Relaxed structures: SnSe

In SnSe, every Se atom was replaced by S or Te. Each began in the structure of SnSe, and the atoms and the lattice relaxed within its symmetry.

SnSe (P21/m), relaxed in rVV10:
{"group": "P2_1/m", "cell": {"a": 4.397, "b": 4.315, "c": 6.259, "beta": 106.45}, "sites": [["Se", "2e", 0.3419, 0.75, 0.715], ["Sn", "2e", 0.1983, 0.75, 0.2491]]}

SnS (P21/m), relaxed in rVV10:
{"group": "P2_1/m", "cell": {"a": 4.269, "b": 4.123, "c": 6.061, "beta": 106.27}, "sites": [["S", "2e", 0.341, 0.75, 0.7031], ["Sn", "2e", 0.2114, 0.75, 0.2456]]}

SnTe (P21/m), relaxed in rVV10:
{"group": "P2_1/m", "cell": {"a": 4.568, "b": 4.645, "c": 6.686, "beta": 108.26}, "sites": [["Sn", "2e", 0.1496, 0.75, 0.2658], ["Te", "2e", 0.3586, 0.75, 0.7343]]}

SnS (P21/m), held on the lattice of SnSe, relaxed in rVV10:
{"group": "P2_1/m", "cell": {"a": 4.394, "b": 4.314, "c": 6.267, "beta": 106.87}, "sites": [["S", "2e", 0.3532, 0.75, 0.6985], ["Sn", "2e", 0.2253, 0.75, 0.2565]]}

SnS (P21/m), held on the lattice of SnSe, relaxed in r2SCAN+rVV10:
{"group": "P2_1/m", "cell": {"a": 4.405, "b": 4.168, "c": 6.168, "beta": 108.83}, "sites": [["S", "2e", 0.3575, 0.75, 0.6937], ["Sn", "2e", 0.2296, 0.75, 0.2487]]}
